Relaxed structures: GaTe

A second layer was laid on a sheet of GaTe, in different stackings. The atoms and the in-plane lattice relaxed, and the threefold axis kept the layers from sliding.

A sheet of GaTe, two layers, parallel, Te over Ga, relaxed in PBE+D3(BJ) (VASP):
8
Lattice="4.0791 0 0 -2.0395 3.5326 0 0 0 25.9797" pbc="T T F"
Te 2.04 1.178 6.344
Ga 0 0 7.626
Ga 0 0 10.067
Te 2.04 1.178 11.35
Te 0 0 14.633
Ga 0 2.355 15.911
Ga 0 2.355 18.352
Te 0 0 19.635

A sheet of GaTe, two layers, turned 180°, Te over Te, relaxed in PBE+D3(BJ) (VASP):
8
Lattice="4.0743 0 0 -2.0372 3.5285 0 0 0 26.6797" pbc="T T F"
Te 2.037 1.176 6.286
Ga 0 0 7.571
Ga 0 0 10.013
Te 2.037 1.176 11.298
Te 2.037 1.176 15.382
Ga 0 2.352 16.667
Ga 0 2.352 19.109
Te 2.037 1.176 20.394
